Computed properties of ScTaAg2 (Pmm2)

ScTaAg2 was derived from ScNbAg2 (Pmm2; itself made from NbRh by substitution) by replacing Nb by Ta.

How was it computed?
VASP relaxed the cell in r2SCAN, with PBE PAW potentials (Sc_sv, Ag, Ta_pv), a 450 eV cutoff, Gaussian smearing of 0.1 eV. A copy was also relaxed with PBEsol (VASP) and the machine-learned potential PET-OMat-S.

Computing times, on virtual CPUs of a shared server
Method | k-points | One run
r2SCAN (VASP) | 13×8×7 | not given
r2SCAN (GPAW) | 13×8×7 | 2 min on 8 CPUs
PBEsol (VASP) | 13×8×7 | not given
MS2 (VASP) | 13×8×7 | not given
PET-OMat-S | n/a | under 1 s on 1 CPU
One run is the wall time to compute the 4-atom cell from scratch, at fixed geometry with those k-points, plus any analysis of its bands, orbitals and charges, which differs between methods.

The density of states is a broadened average over interpolated bands, and can be 20% or more from the value at the Fermi level itself. The k-mesh alone can make changes of about 3% in the density of states, so its trend here is hardly resolved.

Where are the atoms?
{"space_group": "Pmm2 (No. 25)", "abc_angstrom": [2.914, 4.829, 5.174], "angles": [90, 90, 90], "sites": [["Sc", "1a", 0, 0, 0.815], ["Ta", "1b", 0, 0.5, 0.1866], ["Ag", "1d", 0.5, 0.5, 0.6714], ["Ag", "1c", 0.5, 0, 0.327]]}

What is known of its stability?
At 0 K, PET-OMat-S finds no imaginary vibration in a supercell of 64 atoms.

What does the calculation predict?
Property | r2SCAN | PBEsol | PET-OMat-S
Formation energy (eV/atom) | n/a | 0.139 | 0.163
Volume per atom (Å³) | 18.20 | 17.66 | 18.60
Bulk modulus (GPa) | n/a | n/a | 112
Density of states within 0.4 eV of E_F (states/eV per atom) | 0.97 | 1.00 | n/a

It has no band gap in r2SCAN, and the states at the Fermi level are mainly Ta d and Sc d.